Relaxed structures: MgPb5S2Se4

In MgPb5S2Se4, one Pb atom in 20 (next to 6 Se) was replaced by In, Sn or Sb. All runs used one cell of 48 atoms, in which the atoms and the lattice relaxed.

MgPb5S2Se4 (P-1), relaxed in r2SCAN:
{"group": "P-1", "cell": {"a": 4.243, "b": 8.53, "c": 9.598, "alpha": 104.66, "beta": 102.76, "gamma": 90.0}, "sites": [["Mg", "1e", 0.5, 0.5, 0], ["Pb", "1d", 0.5, 0, 0], ["Pb", "2i", 0.1638, 0.8261, 0.3278], ["Pb", "2i", 0.164, 0.3541, 0.3282], ["S", "2i", 0.3585, 0.4139, 0.7169], ["Se", "2i", 0.0054, 0.2717, 0.0107], ["Se", "2i", 0.3324, 0.8989, 0.6644]]}

MgPb5S2Se4 (P-1), relaxed in HSE06:
{"group": "P-1", "cell": {"a": 4.234, "b": 8.512, "c": 9.592, "alpha": 104.41, "beta": 102.74, "gamma": 90.0}, "sites": [["Mg", "1e", 0.5, 0.5, 0], ["Pb", "1d", 0.5, 0, 0], ["Pb", "2i", 0.163, 0.3524, 0.3258], ["Pb", "2i", 0.1637, 0.8252, 0.3274], ["S", "2i", 0.3578, 0.4157, 0.7153], ["Se", "2i", 0.0047, 0.2715, 0.0094], ["Se", "2i", 0.3326, 0.9016, 0.6652]]}

In substituting for Pb (next to 6 Se) in MgPb5S2Se4 (P-1), 1 in 20, relaxed in PBEsol:
{"group": "P-1", "cell": {"a": 11.007, "b": 11.124, "c": 11.882, "alpha": 75.34, "beta": 74.88, "gamma": 64.93}, "sites": [["In", "1d", 0.5, 0, 0], ["Mg", "1c", 0, 0.5, 0], ["Mg", "1f", 0.5, 0, 0.5], ["Mg", "2i", 0.2502, 0.2488, 0.7508], ["Pb", "1g", 0, 0.5, 0.5], ["Pb", "2i", 0.0747, 0.0921, 0.0738], ["Pb", "2i", 0.0892, 0.0832, 0.5847], ["Pb", "2i", 0.1639, 0.6697, 0.1633], ["Pb", "2i", 0.1746, 0.6566, 0.6764], ["Pb", "2i", 0.2521, 0.249, 0.2488], ["Pb", "2i", 0.3233, 0.8428, 0.8244], ["Pb", "2i", 0.3404, 0.8341, 0.3346], ["Pb", "2i", 0.4095, 0.4162, 0.9154], ["Pb", "2i", 0.4272, 0.4077, 0.4258], ["S", "2i", 0.0997, 0.1092, 0.8181], ["S", "2i", 0.149, 0.6399, 0.9319], ["S", "2i", 0.3502, 0.8591, 0.5681], ["S", "2i", 0.3989, 0.3903, 0.6823], ["Se", "2i", 0.0135, 0.4928, 0.7586], ["Se", "2i", 0.0769, 0.0879, 0.3288], ["Se", "2i", 0.1737, 0.6627, 0.4202], ["Se", "2i", 0.2388, 0.2507, 0.9923], ["Se", "2i", 0.2661, 0.2448, 0.5074], ["Se", "2i", 0.3334, 0.8437, 0.0751], ["Se", "2i", 0.4226, 0.4139, 0.1714], ["Se", "2i", 0.4843, 0.0046, 0.7446]]}

In substituting for Pb (next to 6 Se) in MgPb5S2Se4 (P-1), 1 in 20, relaxed in r2SCAN:
{"group": "P-1", "cell": {"a": 11.092, "b": 11.286, "c": 12.021, "alpha": 75.83, "beta": 75.21, "gamma": 64.96}, "sites": [["In", "1d", 0.5, 0, 0], ["Mg", "1c", 0, 0.5, 0], ["Mg", "1f", 0.5, 0, 0.5], ["Mg", "2i", 0.2501, 0.2491, 0.751], ["Pb", "1g", 0, 0.5, 0.5], ["Pb", "2i", 0.0766, 0.0955, 0.0712], ["Pb", "2i", 0.0893, 0.0831, 0.5847], ["Pb", "2i", 0.1634, 0.6693, 0.1635], ["Pb", "2i", 0.1733, 0.6532, 0.679], ["Pb", "2i", 0.2525, 0.2488, 0.2488], ["Pb", "2i", 0.3245, 0.8469, 0.8225], ["Pb", "2i", 0.3407, 0.8339, 0.3349], ["Pb", "2i", 0.4094, 0.4164, 0.9151], ["Pb", "2i", 0.4256, 0.404, 0.4282], ["S", "2i", 0.1002, 0.1154, 0.8136], ["S", "2i", 0.1485, 0.634, 0.9365], ["S", "2i", 0.3509, 0.8657, 0.5631], ["S", "2i", 0.3985, 0.3842, 0.6868], ["Se", "2i", 0.0136, 0.4938, 0.7578], ["Se", "2i", 0.0738, 0.0908, 0.3257], ["Se", "2i", 0.1766, 0.6598, 0.4234], ["Se", "2i", 0.2399, 0.2494, 0.9932], ["Se", "2i", 0.2659, 0.2454, 0.5067], ["Se", "2i", 0.3311, 0.8466, 0.0719], ["Se", "2i", 0.4255, 0.4109, 0.1745], ["Se", "2i", 0.4848, 0.0038, 0.7465]]}

In substituting for Pb (next to 6 Se) in MgPb5S2Se4 (P-1), 1 in 20, relaxed in HSE06:
{"group": "P-1", "cell": {"a": 11.113, "b": 11.273, "c": 11.996, "alpha": 75.67, "beta": 75.08, "gamma": 64.79}, "sites": [["In", "1d", 0.5, 0, 0], ["Mg", "1c", 0, 0.5, 0], ["Mg", "1f", 0.5, 0, 0.5], ["Mg", "2i", 0.2499, 0.2492, 0.7511], ["Pb", "1g", 0, 0.5, 0.5], ["Pb", "2i", 0.0777, 0.0966, 0.071], ["Pb", "2i", 0.0896, 0.083, 0.5849], ["Pb", "2i", 0.163, 0.669, 0.1636], ["Pb", "2i", 0.1715, 0.6522, 0.6792], ["Pb", "2i", 0.2523, 0.249, 0.2487], ["Pb", "2i", 0.3262, 0.8478, 0.822], ["Pb", "2i", 0.3412, 0.8339, 0.335], ["Pb", "2i", 0.4088, 0.4163, 0.9149], ["Pb", "2i", 0.424, 0.4031, 0.4283], ["S", "2i", 0.1004, 0.1133, 0.815], ["S", "2i", 0.1486, 0.636, 0.9346], ["S", "2i", 0.3513, 0.8637, 0.5649], ["S", "2i", 0.3983, 0.3863, 0.685], ["Se", "2i", 0.0126, 0.4929, 0.7583], ["Se", "2i", 0.0757, 0.09, 0.3266], ["Se", "2i", 0.1747, 0.6608, 0.4222], ["Se", "2i", 0.2392, 0.2511, 0.9927], ["Se", "2i", 0.2649, 0.2448, 0.5069], ["Se", "2i", 0.333, 0.8465, 0.0732], ["Se", "2i", 0.424, 0.412, 0.1731], ["Se", "2i", 0.4853, 0.0048, 0.7461]]}

Sn substituting for Pb (next to 6 Se) in MgPb5S2Se4 (P-1), 1 in 20, relaxed in PBEsol:
{"group": "P-1", "cell": {"a": 11.009, "b": 11.154, "c": 11.885, "alpha": 75.43, "beta": 75.01, "gamma": 64.86}, "sites": [["Mg", "1c", 0, 0.5, 0], ["Mg", "1f", 0.5, 0, 0.5], ["Mg", "2i", 0.2501, 0.2496, 0.7504], ["Pb", "1g", 0, 0.5, 0.5], ["Pb", "2i", 0.0745, 0.0927, 0.0737], ["Pb", "2i", 0.0891, 0.0833, 0.5848], ["Pb", "2i", 0.1622, 0.6682, 0.1645], ["Pb", "2i", 0.1757, 0.6565, 0.6766], ["Pb", "2i", 0.2505, 0.2498, 0.2496], ["Pb", "2i", 0.3239, 0.8432, 0.824], ["Pb", "2i", 0.3393, 0.8335, 0.3348], ["Pb", "2i", 0.4107, 0.4165, 0.9153], ["Pb", "2i", 0.4265, 0.4071, 0.4262], ["S", "2i", 0.1004, 0.1096, 0.8179], ["S", "2i", 0.1487, 0.6402, 0.9325], ["S", "2i", 0.3508, 0.8603, 0.5679], ["S", "2i", 0.3994, 0.39, 0.6825], ["Se", "2i", 0.0147, 0.4938, 0.7583], ["Se", "2i", 0.0768, 0.088, 0.3285], ["Se", "2i", 0.1732, 0.662, 0.4215], ["Se", "2i", 0.2381, 0.2522, 0.9927], ["Se", "2i", 0.2655, 0.2447, 0.508], ["Se", "2i", 0.3303, 0.8402, 0.0774], ["Se", "2i", 0.4229, 0.4125, 0.1718], ["Se", "2i", 0.4853, 0.0048, 0.7454], ["Sn", "1d", 0.5, 0, 0]]}

Sn substituting for Pb (next to 6 Se) in MgPb5S2Se4 (P-1), 1 in 20, relaxed in r2SCAN:
{"group": "P-1", "cell": {"a": 11.093, "b": 11.312, "c": 12.025, "alpha": 75.9, "beta": 75.29, "gamma": 64.91}, "sites": [["Mg", "1c", 0, 0.5, 0], ["Mg", "1f", 0.5, 0, 0.5], ["Mg", "2i", 0.2501, 0.2498, 0.7503], ["Pb", "1g", 0, 0.5, 0.5], ["Pb", "2i", 0.076, 0.096, 0.0715], ["Pb", "2i", 0.0895, 0.0832, 0.585], ["Pb", "2i", 0.1615, 0.668, 0.1644], ["Pb", "2i", 0.1746, 0.6533, 0.6788], ["Pb", "2i", 0.2507, 0.2496, 0.2494], ["Pb", "2i", 0.3252, 0.8467, 0.8218], ["Pb", "2i", 0.3397, 0.8333, 0.3348], ["Pb", "2i", 0.4105, 0.4165, 0.915], ["Pb", "2i", 0.4252, 0.4037, 0.4284], ["S", "2i", 0.1006, 0.116, 0.8131], ["S", "2i", 0.1485, 0.634, 0.9372], ["S", "2i", 0.3509, 0.8667, 0.5633], ["S", "2i", 0.3994, 0.3837, 0.6873], ["Se", "2i", 0.0147, 0.495, 0.7575], ["Se", "2i", 0.0732, 0.0911, 0.3252], ["Se", "2i", 0.1767, 0.6588, 0.4248], ["Se", "2i", 0.2384, 0.2513, 0.9934], ["Se", "2i", 0.2654, 0.2457, 0.5072], ["Se", "2i", 0.327, 0.843, 0.0745], ["Se", "2i", 0.4264, 0.4093, 0.1751], ["Se", "2i", 0.4856, 0.004, 0.7462], ["Sn", "1d", 0.5, 0, 0]]}

Sn substituting for Pb (next to 6 Se) in MgPb5S2Se4 (P-1), 1 in 20, relaxed in HSE06:
{"group": "P-1", "cell": {"a": 11.119, "b": 11.297, "c": 11.997, "alpha": 75.71, "beta": 75.16, "gamma": 64.71}, "sites": [["Mg", "1c", 0, 0.5, 0], ["Mg", "1f", 0.5, 0, 0.5], ["Mg", "2i", 0.2502, 0.2498, 0.7503], ["Pb", "1g", 0, 0.5, 0.5], ["Pb", "2i", 0.0777, 0.0971, 0.0711], ["Pb", "2i", 0.0896, 0.083, 0.5851], ["Pb", "2i", 0.1613, 0.668, 0.1644], ["Pb", "2i", 0.1728, 0.6522, 0.6793], ["Pb", "2i", 0.2507, 0.2496, 0.2494], ["Pb", "2i", 0.327, 0.8478, 0.8215], ["Pb", "2i", 0.3398, 0.8332, 0.335], ["Pb", "2i", 0.4103, 0.4166, 0.9149], ["Pb", "2i", 0.4234, 0.4026, 0.4288], ["S", "2i", 0.1012, 0.1134, 0.8152], ["S", "2i", 0.148, 0.6364, 0.9351], ["S", "2i", 0.3515, 0.8642, 0.5654], ["S", "2i", 0.3988, 0.3863, 0.6851], ["Se", "2i", 0.014, 0.4939, 0.758], ["Se", "2i", 0.0756, 0.0897, 0.3268], ["Se", "2i", 0.1744, 0.6602, 0.4232], ["Se", "2i", 0.2391, 0.2522, 0.9929], ["Se", "2i", 0.2646, 0.2446, 0.5078], ["Se", "2i", 0.329, 0.8417, 0.076], ["Se", "2i", 0.424, 0.4107, 0.1734], ["Se", "2i", 0.4863, 0.0049, 0.7456], ["Sn", "1d", 0.5, 0, 0]]}

Sb substituting for Pb (next to 6 Se) in MgPb5S2Se4 (P-1), 1 in 20, relaxed in PBEsol:
{"group": "P-1", "cell": {"a": 10.955, "b": 11.148, "c": 11.886, "alpha": 75.5, "beta": 75.2, "gamma": 65.05}, "sites": [["Mg", "1c", 0, 0.5, 0], ["Mg", "1f", 0.5, 0, 0.5], ["Mg", "2i", 0.2501, 0.2489, 0.7507], ["Pb", "1g", 0, 0.5, 0.5], ["Pb", "2i", 0.0718, 0.0905, 0.075], ["Pb", "2i", 0.0882, 0.0845, 0.5843], ["Pb", "2i", 0.1623, 0.6673, 0.1657], ["Pb", "2i", 0.177, 0.6563, 0.6762], ["Pb", "2i", 0.2496, 0.2507, 0.2512], ["Pb", "2i", 0.3217, 0.8413, 0.8243], ["Pb", "2i", 0.3385, 0.8338, 0.3357], ["Pb", "2i", 0.4103, 0.4173, 0.9153], ["Pb", "2i", 0.4292, 0.4079, 0.4262], ["S", "2i", 0.0992, 0.1092, 0.818], ["S", "2i", 0.1458, 0.6398, 0.9341], ["S", "2i", 0.3515, 0.8631, 0.5682], ["S", "2i", 0.3999, 0.3888, 0.6835], ["Sb", "1d", 0.5, 0, 0], ["Se", "2i", 0.0148, 0.4917, 0.7604], ["Se", "2i", 0.0755, 0.089, 0.328], ["Se", "2i", 0.1747, 0.6609, 0.4222], ["Se", "2i", 0.2481, 0.2405, 0.9938], ["Se", "2i", 0.2673, 0.244, 0.5086], ["Se", "2i", 0.3349, 0.8431, 0.0764], ["Se", "2i", 0.4237, 0.4125, 0.1725], ["Se", "2i", 0.485, 0.0032, 0.7566]]}

Sb substituting for Pb (next to 6 Se) in MgPb5S2Se4 (P-1), 1 in 20, relaxed in r2SCAN:
{"group": "P-1", "cell": {"a": 11.039, "b": 11.318, "c": 12.025, "alpha": 75.96, "beta": 75.51, "gamma": 65.08}, "sites": [["Mg", "1c", 0, 0.5, 0], ["Mg", "1f", 0.5, 0, 0.5], ["Mg", "2i", 0.2503, 0.2491, 0.7503], ["Pb", "1g", 0, 0.5, 0.5], ["Pb", "2i", 0.0732, 0.0946, 0.0722], ["Pb", "2i", 0.0882, 0.0847, 0.5841], ["Pb", "2i", 0.161, 0.6664, 0.1663], ["Pb", "2i", 0.176, 0.6527, 0.6788], ["Pb", "2i", 0.2499, 0.2502, 0.2509], ["Pb", "2i", 0.3232, 0.8454, 0.8215], ["Pb", "2i", 0.3382, 0.8334, 0.3351], ["Pb", "2i", 0.4113, 0.4168, 0.9152], ["Pb", "2i", 0.4281, 0.4037, 0.4289], ["S", "2i", 0.0998, 0.116, 0.8129], ["S", "2i", 0.1451, 0.634, 0.9385], ["S", "2i", 0.3518, 0.8695, 0.5643], ["S", "2i", 0.4001, 0.3824, 0.6879], ["Sb", "1d", 0.5, 0, 0], ["Se", "2i", 0.0147, 0.4926, 0.7597], ["Se", "2i", 0.0718, 0.0923, 0.3247], ["Se", "2i", 0.178, 0.6576, 0.4253], ["Se", "2i", 0.2493, 0.2393, 0.9943], ["Se", "2i", 0.2672, 0.2446, 0.5078], ["Se", "2i", 0.3327, 0.846, 0.0739], ["Se", "2i", 0.4273, 0.4092, 0.1755], ["Se", "2i", 0.4858, 0.0026, 0.7577]]}

Sb substituting for Pb (next to 6 Se) in MgPb5S2Se4 (P-1), 1 in 20, relaxed in HSE06:
{"group": "P-1", "cell": {"a": 11.049, "b": 11.3, "c": 12.001, "alpha": 76.14, "beta": 75.63, "gamma": 64.92}, "sites": [["Mg", "1c", 0, 0.5, 0], ["Mg", "1f", 0.5, 0, 0.5], ["Mg", "2i", 0.2504, 0.2492, 0.7502], ["Pb", "1g", 0, 0.5, 0.5], ["Pb", "2i", 0.0753, 0.0953, 0.0713], ["Pb", "2i", 0.0889, 0.0843, 0.5842], ["Pb", "2i", 0.1604, 0.6667, 0.1661], ["Pb", "2i", 0.1745, 0.6516, 0.6797], ["Pb", "2i", 0.25, 0.25, 0.2504], ["Pb", "2i", 0.3249, 0.8466, 0.8212], ["Pb", "2i", 0.3387, 0.8333, 0.3349], ["Pb", "2i", 0.411, 0.4167, 0.915], ["Pb", "2i", 0.4259, 0.4028, 0.4292], ["S", "2i", 0.1009, 0.1147, 0.8128], ["S", "2i", 0.1447, 0.6345, 0.9385], ["S", "2i", 0.3526, 0.8688, 0.564], ["S", "2i", 0.3995, 0.3839, 0.6873], ["Sb", "1d", 0.5, 0, 0], ["Se", "2i", 0.0143, 0.4921, 0.76], ["Se", "2i", 0.0734, 0.0915, 0.3243], ["Se", "2i", 0.1765, 0.6583, 0.4256], ["Se", "2i", 0.2507, 0.239, 0.9939], ["Se", "2i", 0.2667, 0.2438, 0.5079], ["Se", "2i", 0.3342, 0.8459, 0.0734], ["Se", "2i", 0.4255, 0.4101, 0.1752], ["Se", "2i", 0.4865, 0.0033, 0.7585]]}
